Relaxed structures: GeSiO4

Biaxial strain was applied to GeSiO4 in the (001) plane. Positive strain is tensile. Indices refer to the conventional cell of the ordered crystal (Cmmm). On the tetragonal axes of the simpler crystal in which Si and Ge aren't told apart, (001) is of the type {001}. The atoms and the rest of the lattice relaxed, so that the only stress is the imposed one.

GeSiO4 (Cmmm), +0.8% biaxial strain in the (001) plane, relaxed in PBEsol (VASP):
{"group": "Cmmm", "cell": {"a": 6.111, "b": 6.178, "c": 2.773}, "sites": [["Ge", "2d", 0, 0, 0.5], ["O", "4g", 0.2025, 0, 0], ["O", "4j", 0, 0.3149, 0.5], ["Si", "2b", 0, 0.5, 0]]}

GeSiO4 (Cmmm), +1.6% biaxial strain in the (001) plane, relaxed in PBEsol (VASP):
{"group": "Cmmm", "cell": {"a": 6.159, "b": 6.227, "c": 2.761}, "sites": [["Ge", "2d", 0, 0, 0.5], ["O", "4g", 0.2018, 0, 0], ["O", "4j", 0, 0.3157, 0.5], ["Si", "2b", 0, 0.5, 0]]}

GeSiO4 (Cmmm), +2.4% biaxial strain in the (001) plane, relaxed in PBEsol (VASP):
{"group": "Cmmm", "cell": {"a": 6.208, "b": 6.276, "c": 2.75}, "sites": [["Ge", "2d", 0, 0, 0.5], ["O", "4g", 0.201, 0, 0], ["O", "4j", 0, 0.3167, 0.5], ["Si", "2b", 0, 0.5, 0]]}

GeSiO4 (Cmmm), +2.4% biaxial strain in the (001) plane, other dimensions held, relaxed in PBEsol (VASP):
{"group": "Cmmm", "cell": {"a": 6.208, "b": 6.276, "c": 2.785}, "sites": [["Ge", "2d", 0, 0, 0.5], ["O", "4g", 0.2008, 0, 0], ["O", "4j", 0, 0.3168, 0.5], ["Si", "2b", 0, 0.5, 0]]}
